Relaxed structures: C6H6N4O2

Biaxial strain was applied to C6H6N4O2 in the (001) plane. Positive strain is tensile. The atoms and the rest of the lattice relaxed, so that the only stress is the imposed one.

C6H6N4O2 (P-1), relaxed in HSE06+D3 (VASP):
{"group": "P-1", "cell": {"a": 5.023, "b": 7.029, "c": 10.092, "alpha": 70.92, "beta": 82.52, "gamma": 81.38}, "sites": [["C", "2i", 0.1789, 0.6504, 0.5572], ["C", "2i", 0.2752, 0.4777, 0.1386], ["C", "2i", 0.3023, 0.8003, 0.5792], ["C", "2i", 0.4151, 0.41, 0.726], ["C", "2i", 0.4676, 0.4383, 0.249], ["C", "2i", 0.4875, 0.1853, 0.7928], ["H", "2i", 0.0335, 0.3336, 0.066], ["H", "2i", 0.0365, 0.6859, 0.4781], ["H", "2i", 0.0954, 0.1557, 0.871], ["H", "2i", 0.2271, 0.1756, 0.1994], ["H", "2i", 0.2618, 0.9577, 0.5167], ["H", "2i", 0.3159, 0.934, 0.9151], ["N", "2i", 0.1655, 0.3187, 0.1384], ["N", "2i", 0.2362, 0.457, 0.6303], ["N", "2i", 0.2865, 0.0859, 0.8694], ["N", "2i", 0.4751, 0.7552, 0.6758], ["O", "2i", 0.2247, 0.6509, 0.0544], ["O", "2i", 0.2824, 0.8928, 0.2317]]}

C6H6N4O2 (P-1), relaxed in rVV10 (our DFT code):
{"group": "P-1", "cell": {"a": 5.006, "b": 7.057, "c": 9.999, "alpha": 70.87, "beta": 81.19, "gamma": 80.48}, "sites": [["C", "2i", 0.1753, 0.6532, 0.5542], ["C", "2i", 0.2765, 0.4768, 0.1391], ["C", "2i", 0.3054, 0.8029, 0.572], ["C", "2i", 0.4145, 0.4111, 0.725], ["C", "2i", 0.466, 0.4364, 0.2518], ["C", "2i", 0.4914, 0.1859, 0.7922], ["H", "2i", 0.029, 0.6891, 0.4762], ["H", "2i", 0.0309, 0.3346, 0.0655], ["H", "2i", 0.0884, 0.1496, 0.8635], ["H", "2i", 0.2208, 0.1737, 0.2025], ["H", "2i", 0.2697, 0.96, 0.5053], ["H", "2i", 0.32, 0.9295, 0.9127], ["N", "2i", 0.1615, 0.3185, 0.1402], ["N", "2i", 0.2312, 0.4583, 0.6297], ["N", "2i", 0.286, 0.0827, 0.8668], ["N", "2i", 0.4802, 0.7585, 0.6694], ["O", "2i", 0.231, 0.6507, 0.0513], ["O", "2i", 0.2695, 0.891, 0.2299]]}

C6H6N4O2 (P-1), -3% biaxial strain in the (001) plane, relaxed in HSE06+D3 (VASP):
{"group": "P-1", "cell": {"a": 4.869, "b": 6.829, "c": 10.342, "alpha": 72.73, "beta": 82.45, "gamma": 81.36}, "sites": [["C", "2i", 0.1791, 0.649, 0.5609], ["C", "2i", 0.2736, 0.4758, 0.1392], ["C", "2i", 0.3028, 0.8034, 0.5852], ["C", "2i", 0.4167, 0.4084, 0.7242], ["C", "2i", 0.4655, 0.4355, 0.2487], ["C", "2i", 0.4973, 0.1821, 0.7889], ["H", "2i", 0.0229, 0.3328, 0.0642], ["H", "2i", 0.0359, 0.6833, 0.483], ["H", "2i", 0.099, 0.1488, 0.8727], ["H", "2i", 0.2058, 0.1705, 0.1977], ["H", "2i", 0.2605, 0.963, 0.5262], ["H", "2i", 0.3348, 0.9273, 0.9144], ["N", "2i", 0.1536, 0.3165, 0.1371], ["N", "2i", 0.2374, 0.4525, 0.63], ["N", "2i", 0.2981, 0.0806, 0.8691], ["N", "2i", 0.4777, 0.7606, 0.6798], ["O", "2i", 0.2323, 0.651, 0.0574], ["O", "2i", 0.2646, 0.8943, 0.2397]]}

C6H6N4O2 (P-1), -3% biaxial strain in the (001) plane, relaxed in rVV10 (our DFT code):
{"group": "P-1", "cell": {"a": 4.854, "b": 6.844, "c": 10.271, "alpha": 72.86, "beta": 81.23, "gamma": 80.38}, "sites": [["C", "2i", 0.1753, 0.6533, 0.5579], ["C", "2i", 0.2746, 0.4758, 0.1402], ["C", "2i", 0.3021, 0.8075, 0.5809], ["C", "2i", 0.4148, 0.4101, 0.7228], ["C", "2i", 0.466, 0.4336, 0.2507], ["C", "2i", 0.4988, 0.1829, 0.7875], ["H", "2i", 0.0199, 0.3349, 0.0642], ["H", "2i", 0.0303, 0.6884, 0.4802], ["H", "2i", 0.0931, 0.1484, 0.8739], ["H", "2i", 0.2021, 0.1695, 0.1996], ["H", "2i", 0.2617, 0.9675, 0.5201], ["H", "2i", 0.3371, 0.925, 0.9151], ["N", "2i", 0.1501, 0.3174, 0.1385], ["N", "2i", 0.2331, 0.4547, 0.628], ["N", "2i", 0.2972, 0.0796, 0.8696], ["N", "2i", 0.479, 0.7645, 0.6762], ["O", "2i", 0.236, 0.6524, 0.0565], ["O", "2i", 0.2564, 0.8939, 0.2426]]}

C6H6N4O2 (P-1), -3% biaxial strain in the (001) plane, relaxed in r2SCAN+D3(BJ) (our DFT code):
{"group": "P-1", "cell": {"a": 4.843, "b": 6.815, "c": 10.183, "alpha": 73.24, "beta": 81.01, "gamma": 80.48}, "sites": [["C", "2i", 0.1781, 0.6487, 0.5604], ["C", "2i", 0.2739, 0.4761, 0.1396], ["C", "2i", 0.3049, 0.8032, 0.5827], ["C", "2i", 0.4169, 0.4085, 0.7241], ["C", "2i", 0.4643, 0.4349, 0.2499], ["C", "2i", 0.4993, 0.8179, 0.2121], ["H", "2i", 0.0232, 0.3348, 0.0632], ["H", "2i", 0.0334, 0.6829, 0.4831], ["H", "2i", 0.0964, 0.1482, 0.8731], ["H", "2i", 0.2033, 0.1715, 0.1982], ["H", "2i", 0.2642, 0.9622, 0.5222], ["H", "2i", 0.3379, 0.9261, 0.9132], ["N", "2i", 0.1525, 0.3175, 0.137], ["N", "2i", 0.2355, 0.452, 0.6303], ["N", "2i", 0.2988, 0.0798, 0.8692], ["N", "2i", 0.4807, 0.7615, 0.6774], ["O", "2i", 0.2357, 0.651, 0.0572], ["O", "2i", 0.2565, 0.8941, 0.242]]}

C6H6N4O2 (P-1), -1.5% biaxial strain in the (001) plane, relaxed in HSE06+D3 (VASP):
{"group": "P-1", "cell": {"a": 4.944, "b": 6.934, "c": 10.201, "alpha": 71.76, "beta": 82.46, "gamma": 81.35}, "sites": [["C", "2i", 0.179, 0.65, 0.5585], ["C", "2i", 0.2746, 0.4765, 0.1388], ["C", "2i", 0.303, 0.802, 0.5815], ["C", "2i", 0.4156, 0.4096, 0.725], ["C", "2i", 0.4667, 0.4367, 0.2489], ["C", "2i", 0.4919, 0.1841, 0.7907], ["H", "2i", 0.0276, 0.3333, 0.0652], ["H", "2i", 0.0363, 0.685, 0.4799], ["H", "2i", 0.0959, 0.1521, 0.8705], ["H", "2i", 0.2164, 0.1731, 0.1987], ["H", "2i", 0.2621, 0.9603, 0.5204], ["H", "2i", 0.3241, 0.9307, 0.9141], ["N", "2i", 0.1591, 0.3176, 0.138], ["N", "2i", 0.2365, 0.4554, 0.6299], ["N", "2i", 0.2912, 0.0833, 0.8685], ["N", "2i", 0.4766, 0.758, 0.6774], ["O", "2i", 0.2296, 0.6506, 0.0554], ["O", "2i", 0.2735, 0.893, 0.2353]]}

C6H6N4O2 (P-1), -1.5% biaxial strain in the (001) plane, relaxed in rVV10 (our DFT code):
{"group": "P-1", "cell": {"a": 4.928, "b": 6.95, "c": 10.129, "alpha": 71.89, "beta": 81.18, "gamma": 80.37}, "sites": [["C", "2i", 0.1753, 0.6531, 0.5559], ["C", "2i", 0.2756, 0.4763, 0.1396], ["C", "2i", 0.3037, 0.805, 0.5764], ["C", "2i", 0.4147, 0.4106, 0.7239], ["C", "2i", 0.4661, 0.435, 0.2512], ["C", "2i", 0.4952, 0.1844, 0.7899], ["H", "2i", 0.0255, 0.3349, 0.0647], ["H", "2i", 0.03, 0.6886, 0.4779], ["H", "2i", 0.0903, 0.149, 0.8689], ["H", "2i", 0.2115, 0.1717, 0.2009], ["H", "2i", 0.2657, 0.9634, 0.5125], ["H", "2i", 0.3281, 0.9272, 0.9138], ["N", "2i", 0.1559, 0.3181, 0.1393], ["N", "2i", 0.2322, 0.4565, 0.6288], ["N", "2i", 0.2914, 0.0813, 0.8685], ["N", "2i", 0.4795, 0.7614, 0.6728], ["O", "2i", 0.2336, 0.6516, 0.0539], ["O", "2i", 0.2627, 0.8925, 0.2365]]}

C6H6N4O2 (P-1), -1.5% biaxial strain in the (001) plane, relaxed in r2SCAN+D3(BJ) (our DFT code):
{"group": "P-1", "cell": {"a": 4.917, "b": 6.92, "c": 10.046, "alpha": 72.26, "beta": 80.96, "gamma": 80.47}, "sites": [["C", "2i", 0.1776, 0.6494, 0.5586], ["C", "2i", 0.2752, 0.4762, 0.139], ["C", "2i", 0.306, 0.8016, 0.5785], ["C", "2i", 0.4164, 0.4097, 0.7251], ["C", "2i", 0.4646, 0.4357, 0.2504], ["C", "2i", 0.497, 0.1843, 0.7903], ["H", "2i", 0.0287, 0.3344, 0.0639], ["H", "2i", 0.0321, 0.6841, 0.4813], ["H", "2i", 0.0941, 0.1495, 0.8692], ["H", "2i", 0.2124, 0.1735, 0.1997], ["H", "2i", 0.2675, 0.9591, 0.5152], ["H", "2i", 0.3297, 0.929, 0.9123], ["N", "2i", 0.1581, 0.318, 0.1379], ["N", "2i", 0.2342, 0.4545, 0.6312], ["N", "2i", 0.2935, 0.082, 0.8687], ["N", "2i", 0.4808, 0.7591, 0.6742], ["O", "2i", 0.2338, 0.6497, 0.0547], ["O", "2i", 0.2631, 0.8919, 0.2365]]}

C6H6N4O2 (P-1), +1.5% biaxial strain in the (001) plane, relaxed in HSE06+D3 (VASP):
{"group": "P-1", "cell": {"a": 5.095, "b": 7.146, "c": 9.97, "alpha": 69.99, "beta": 82.54, "gamma": 81.36}, "sites": [["C", "2i", 0.179, 0.6498, 0.5553], ["C", "2i", 0.2754, 0.4781, 0.1383], ["C", "2i", 0.3064, 0.797, 0.5735], ["C", "2i", 0.4154, 0.4103, 0.727], ["C", "2i", 0.4659, 0.4401, 0.2503], ["C", "2i", 0.4856, 0.187, 0.7948], ["H", "2i", 0.0346, 0.6857, 0.4768], ["H", "2i", 0.0389, 0.3334, 0.0667], ["H", "2i", 0.0945, 0.1549, 0.864], ["H", "2i", 0.2334, 0.1791, 0.2025], ["H", "2i", 0.2701, 0.9524, 0.507], ["H", "2i", 0.3115, 0.9364, 0.9122], ["N", "2i", 0.1701, 0.3196, 0.1395], ["N", "2i", 0.2348, 0.4586, 0.6316], ["N", "2i", 0.2836, 0.0871, 0.8665], ["N", "2i", 0.4788, 0.7514, 0.6708], ["O", "2i", 0.2229, 0.6494, 0.0516], ["O", "2i", 0.2859, 0.8903, 0.225]]}

C6H6N4O2 (P-1), +1.5% biaxial strain in the (001) plane, relaxed in rVV10 (our DFT code):
{"group": "P-1", "cell": {"a": 5.078, "b": 7.162, "c": 9.899, "alpha": 70.03, "beta": 81.19, "gamma": 80.36}, "sites": [["C", "2i", 0.1744, 0.6544, 0.5532], ["C", "2i", 0.2764, 0.4783, 0.1391], ["C", "2i", 0.3051, 0.8016, 0.5695], ["C", "2i", 0.414, 0.4118, 0.7258], ["C", "2i", 0.4666, 0.4382, 0.252], ["C", "2i", 0.4876, 0.1874, 0.7938], ["H", "2i", 0.0278, 0.6913, 0.4751], ["H", "2i", 0.0366, 0.3354, 0.0664], ["H", "2i", 0.0891, 0.1558, 0.8667], ["H", "2i", 0.2318, 0.1766, 0.2028], ["H", "2i", 0.2705, 0.9577, 0.5014], ["H", "2i", 0.3128, 0.9341, 0.9137], ["N", "2i", 0.1683, 0.3199, 0.1403], ["N", "2i", 0.2301, 0.4608, 0.6302], ["N", "2i", 0.2824, 0.0864, 0.8678], ["N", "2i", 0.4794, 0.7556, 0.6675], ["O", "2i", 0.2247, 0.6515, 0.051], ["O", "2i", 0.2781, 0.8909, 0.2278]]}

C6H6N4O2 (P-1), +1.5% biaxial strain in the (001) plane, relaxed in r2SCAN+D3(BJ) (our DFT code):
{"group": "P-1", "cell": {"a": 5.067, "b": 7.13, "c": 9.822, "alpha": 70.47, "beta": 80.97, "gamma": 80.46}, "sites": [["C", "2i", 0.1791, 0.6496, 0.5558], ["C", "2i", 0.2759, 0.479, 0.138], ["C", "2i", 0.3089, 0.797, 0.5721], ["C", "2i", 0.4173, 0.4102, 0.7269], ["C", "2i", 0.4638, 0.4397, 0.2511], ["C", "2i", 0.4916, 0.187, 0.7939], ["H", "2i", 0.0329, 0.6853, 0.4785], ["H", "2i", 0.0388, 0.336, 0.0651], ["H", "2i", 0.0947, 0.1544, 0.864], ["H", "2i", 0.2304, 0.1801, 0.2018], ["H", "2i", 0.2729, 0.9522, 0.5048], ["H", "2i", 0.3174, 0.9354, 0.9113], ["N", "2i", 0.1689, 0.3211, 0.1386], ["N", "2i", 0.2343, 0.4579, 0.6324], ["N", "2i", 0.2867, 0.0863, 0.8666], ["N", "2i", 0.4818, 0.7522, 0.6695], ["O", "2i", 0.226, 0.6501, 0.0511], ["O", "2i", 0.2754, 0.89, 0.2271]]}

C6H6N4O2 (P-1), +3% biaxial strain in the (001) plane, relaxed in HSE06+D3 (VASP):
{"group": "P-1", "cell": {"a": 5.17, "b": 7.251, "c": 9.875, "alpha": 69.2, "beta": 82.63, "gamma": 81.35}, "sites": [["C", "2i", 0.1786, 0.6505, 0.5543], ["C", "2i", 0.2754, 0.4801, 0.1379], ["C", "2i", 0.3066, 0.7953, 0.5713], ["C", "2i", 0.4154, 0.4107, 0.7275], ["C", "2i", 0.4658, 0.4421, 0.2504], ["C", "2i", 0.4829, 0.1886, 0.7959], ["H", "2i", 0.034, 0.6871, 0.4757], ["H", "2i", 0.044, 0.3342, 0.0674], ["H", "2i", 0.0954, 0.1586, 0.8623], ["H", "2i", 0.2424, 0.1829, 0.2035], ["H", "2i", 0.2708, 0.9499, 0.5035], ["H", "2i", 0.3068, 0.9404, 0.9112], ["N", "2i", 0.176, 0.3216, 0.1396], ["N", "2i", 0.2344, 0.4606, 0.6319], ["N", "2i", 0.2809, 0.09, 0.8651], ["N", "2i", 0.4787, 0.7482, 0.6693], ["O", "2i", 0.2182, 0.65, 0.0506], ["O", "2i", 0.2922, 0.889, 0.2218]]}

C6H6N4O2 (P-1), +3% biaxial strain in the (001) plane, relaxed in rVV10 (our DFT code):
{"group": "P-1", "cell": {"a": 5.153, "b": 7.267, "c": 9.775, "alpha": 69.06, "beta": 81.18, "gamma": 80.35}, "sites": [["C", "2i", 0.1734, 0.6553, 0.5522], ["C", "2i", 0.2772, 0.4796, 0.1381], ["C", "2i", 0.3031, 0.8005, 0.5675], ["C", "2i", 0.4148, 0.4123, 0.7264], ["C", "2i", 0.4667, 0.4398, 0.252], ["C", "2i", 0.4865, 0.1889, 0.7949], ["H", "2i", 0.0261, 0.6927, 0.4741], ["H", "2i", 0.0428, 0.3354, 0.0662], ["H", "2i", 0.0899, 0.1557, 0.8576], ["H", "2i", 0.2402, 0.1798, 0.2044], ["H", "2i", 0.2674, 0.9561, 0.4985], ["H", "2i", 0.3094, 0.9365, 0.9098], ["N", "2i", 0.1746, 0.3211, 0.1401], ["N", "2i", 0.2305, 0.4629, 0.6304], ["N", "2i", 0.2806, 0.0878, 0.8632], ["N", "2i", 0.4774, 0.7531, 0.6661], ["O", "2i", 0.2215, 0.6515, 0.0483], ["O", "2i", 0.2813, 0.8889, 0.2216]]}

C6H6N4O2 (P-1), +3% biaxial strain in the (001) plane, relaxed in r2SCAN+D3(BJ) (our DFT code):
{"group": "P-1", "cell": {"a": 5.141, "b": 7.235, "c": 9.712, "alpha": 69.68, "beta": 80.99, "gamma": 80.45}, "sites": [["C", "2i", 0.1789, 0.6503, 0.5548], ["C", "2i", 0.2761, 0.4804, 0.1372], ["C", "2i", 0.3089, 0.7953, 0.5698], ["C", "2i", 0.4177, 0.4107, 0.7276], ["C", "2i", 0.4637, 0.4415, 0.251], ["C", "2i", 0.4894, 0.1886, 0.7952], ["H", "2i", 0.0323, 0.687, 0.4774], ["H", "2i", 0.044, 0.3363, 0.0655], ["H", "2i", 0.0952, 0.1563, 0.8586], ["H", "2i", 0.2383, 0.1835, 0.2031], ["H", "2i", 0.2738, 0.9495, 0.5013], ["H", "2i", 0.3129, 0.9389, 0.9087], ["N", "2i", 0.1746, 0.3225, 0.1386], ["N", "2i", 0.2342, 0.46, 0.6329], ["N", "2i", 0.2842, 0.0887, 0.8635], ["N", "2i", 0.4814, 0.7492, 0.6679], ["O", "2i", 0.2226, 0.6499, 0.049], ["O", "2i", 0.2804, 0.8882, 0.2219]]}

C6H6N4O2 (P-1), +3% biaxial strain in the (001) plane, other dimensions held, relaxed in HSE06+D3 (VASP):
{"group": "P-1", "cell": {"a": 5.171, "b": 7.251, "c": 10.118, "alpha": 70.28, "beta": 82.33, "gamma": 81.36}, "sites": [["C", "2i", 0.1887, 0.6426, 0.5602], ["C", "2i", 0.2727, 0.4828, 0.139], ["C", "2i", 0.3111, 0.7878, 0.5804], ["C", "2i", 0.4207, 0.4068, 0.7286], ["C", "2i", 0.4627, 0.446, 0.2481], ["C", "2i", 0.4863, 0.1865, 0.7954], ["H", "2i", 0.0455, 0.3364, 0.0679], ["H", "2i", 0.0478, 0.6785, 0.4823], ["H", "2i", 0.1031, 0.164, 0.8743], ["H", "2i", 0.2412, 0.1867, 0.1995], ["H", "2i", 0.2717, 0.9414, 0.5174], ["H", "2i", 0.3097, 0.9444, 0.9158], ["N", "2i", 0.1752, 0.3244, 0.1386], ["N", "2i", 0.2441, 0.4543, 0.634], ["N", "2i", 0.2864, 0.0926, 0.8714], ["N", "2i", 0.4807, 0.7428, 0.6761], ["O", "2i", 0.2135, 0.6513, 0.0563], ["O", "2i", 0.2932, 0.8934, 0.2287]]}

C6H6N4O2 (P-1), +3% biaxial strain in the (001) plane, other dimensions held, relaxed in rVV10 (our DFT code):
{"group": "P-1", "cell": {"a": 5.155, "b": 7.268, "c": 10.034, "alpha": 70.4, "beta": 80.97, "gamma": 80.37}, "sites": [["C", "2i", 0.1871, 0.6445, 0.5573], ["C", "2i", 0.2736, 0.4823, 0.1391], ["C", "2i", 0.3166, 0.7896, 0.573], ["C", "2i", 0.4208, 0.407, 0.728], ["C", "2i", 0.4602, 0.4448, 0.2506], ["C", "2i", 0.4908, 0.186, 0.7951], ["H", "2i", 0.0427, 0.3376, 0.067], ["H", "2i", 0.0429, 0.6806, 0.4805], ["H", "2i", 0.0964, 0.1577, 0.867], ["H", "2i", 0.2335, 0.1847, 0.2022], ["H", "2i", 0.2825, 0.9428, 0.5059], ["H", "2i", 0.3143, 0.9389, 0.913], ["N", "2i", 0.1706, 0.3243, 0.1399], ["N", "2i", 0.2401, 0.4547, 0.6339], ["N", "2i", 0.2864, 0.0886, 0.8684], ["N", "2i", 0.4874, 0.7452, 0.6697], ["O", "2i", 0.2201, 0.6515, 0.0527], ["O", "2i", 0.2793, 0.8931, 0.2262]]}

C6H6N4O2 (P-1), +3% biaxial strain in the (001) plane, other dimensions held, relaxed in r2SCAN+D3(BJ) (our DFT code):
{"group": "P-1", "cell": {"a": 5.143, "b": 7.236, "c": 9.958, "alpha": 70.82, "beta": 80.74, "gamma": 80.47}, "sites": [["C", "2i", 0.1901, 0.6412, 0.5603], ["C", "2i", 0.2735, 0.4819, 0.1382], ["C", "2i", 0.3187, 0.7866, 0.5759], ["C", "2i", 0.4231, 0.4068, 0.7292], ["C", "2i", 0.4588, 0.445, 0.2495], ["C", "2i", 0.4939, 0.1868, 0.7953], ["H", "2i", 0.0446, 0.3374, 0.0663], ["H", "2i", 0.0463, 0.6766, 0.4841], ["H", "2i", 0.1015, 0.1581, 0.8663], ["H", "2i", 0.2323, 0.1869, 0.2014], ["H", "2i", 0.2837, 0.9389, 0.5098], ["H", "2i", 0.3182, 0.9414, 0.9111], ["N", "2i", 0.1716, 0.3245, 0.1386], ["N", "2i", 0.2431, 0.4531, 0.6362], ["N", "2i", 0.2901, 0.0899, 0.8681], ["N", "2i", 0.4883, 0.7434, 0.6719], ["O", "2i", 0.222, 0.6492, 0.053], ["O", "2i", 0.2779, 0.8908, 0.2262]]}
